RuIr3O8 (R-3)

The starting structure is that of IrO2 (Pa-3), with 1/4 of the Ir replaced by Ru in one ordered arrangement.

Method
Structure relaxed by PBE in the program Quantum ESPRESSO. Relaxed separately: the machine-learned potential MACE-MPA-0 and AM05 (VASP).

Computing times, on virtual CPUs of a shared server
Method | k-points | One run
PBE (Quantum ESPRESSO) | 7×7×7 | 2 min on 6 CPUs
AM05 (VASP) | 7×7×7 | not given
SCAN (VASP) | 7×7×7 | not given
MACE-MPA-0 | n/a | under 1 s on 1 CPU
One run is the wall time to compute the 12-atom cell from scratch, at fixed geometry with those k-points, plus any analysis of its bands, orbitals and charges, which differs between methods.

The density of states is a broadened average over interpolated bands, and can be 20% or more from the value at the Fermi level itself. The orbitals' densities at the program's own Fermi level add up to more than the PBE density of states. Two such values in three are over 10% too low, and some by half.

Structure
data_RuIr3O8
_symmetry_space_group_name_H-M 'R-3'
_symmetry_Int_Tables_number 148
_cell_length_a 6.951
_cell_length_b 6.951
_cell_length_c 8.505
_cell_angle_alpha 90
_cell_angle_beta 90
_cell_angle_gamma 120
loop_
_atom_site_label
_atom_site_fract_x
_atom_site_fract_y
_atom_site_fract_z
O1 0 0 0.1504
O2 0.2996 0.4013 0.0503
Ru1 0 0 0.5
Ir1 0 0.5 0.5

Stability
At 0 K, local-orbital PBE in the program SIESTA finds no imaginary vibration at the zone centre.

Properties
Property | Method and value
Formation energy (eV/atom) | PBE gives −0.757, MACE-MPA-0 gives −0.904
Volume per atom (Å³) | PBE gives 9.88, MACE-MPA-0 gives 10.15, AM05 gives 9.55
Bulk modulus (GPa) | MACE-MPA-0 gives 264
Density of states within 0.4 eV of E_F (states/eV per atom) | PBE gives 0.61, AM05 gives 0.58
Shear modulus (GPa) | MACE-MPA-0 gives 119
Highest phonon at Γ (cm⁻¹) | MACE-MPA-0 gives 558

It has no band gap in PBE, and the states at the Fermi level are mainly O p, Ir d and Ru d.